Relaxed structures: Ti5N4

In Ti5N4, every N atom was replaced by C or Te. Each began in the structure of Ti5N4, and the atoms and the lattice relaxed within its symmetry.

Ti5N4 (I4/m), relaxed in PBEsol (GPAW):
{"group": "I4/m", "cell": {"a": 6.643, "c": 4.215}, "sites": [["N", "8h", 0.1008, 0.7006, 0], ["Ti", "2a", 0, 0, 0], ["Ti", "8h", 0.1098, 0.6875, 0.5]]}

Ti5C4 (I4/m), relaxed in r2SCAN (VASP):
{"group": "I4/m", "cell": {"a": 6.88, "c": 4.311}, "sites": [["C", "8h", 0.0995, 0.7033, 0], ["Ti", "2a", 0, 0, 0], ["Ti", "8h", 0.1118, 0.6856, 0.5]]}

Ti5Te4 (I4/m), unstable to distortion according to a learned potential, relaxed in PBEsol (GPAW):
{"group": "I4/m", "cell": {"a": 8.995, "c": 5.141}, "sites": [["Te", "8h", 0.1297, 0.7279, 0], ["Ti", "2a", 0, 0, 0], ["Ti", "8h", 0.0745, 0.635, 0.5]]}

Ti5Te4 (I4/m), unstable to distortion according to a learned potential, relaxed in r2SCAN (VASP) (doubtful: it relaxed to a cell whose proportions differ from the given one's by over 8%):
{"group": "I4/m", "cell": {"a": 9.828, "c": 4.975}, "sites": [["Te", "8h", 0.0901, 0.7368, 0], ["Ti", "2a", 0, 0, 0], ["Ti", "8h", 0.0407, 0.6259, 0.5]]}

Ti5C4 (I4/m), held on the lattice of Ti5N4, relaxed in PBEsol (GPAW):
{"group": "I4/m", "cell": {"a": 6.643, "c": 4.215}, "sites": [["C", "8h", 0.0992, 0.7018, 0], ["Ti", "2a", 0, 0, 0], ["Ti", "8h", 0.1078, 0.6907, 0.5]]}

Ti5C4 (I4/m), held on the lattice of Ti5N4, relaxed in r2SCAN (VASP):
{"group": "I4/m", "cell": {"a": 6.68, "c": 4.254}, "sites": [["C", "8h", 0.0993, 0.702, 0], ["Ti", "2a", 0, 0, 0], ["Ti", "8h", 0.1085, 0.6899, 0.5]]}
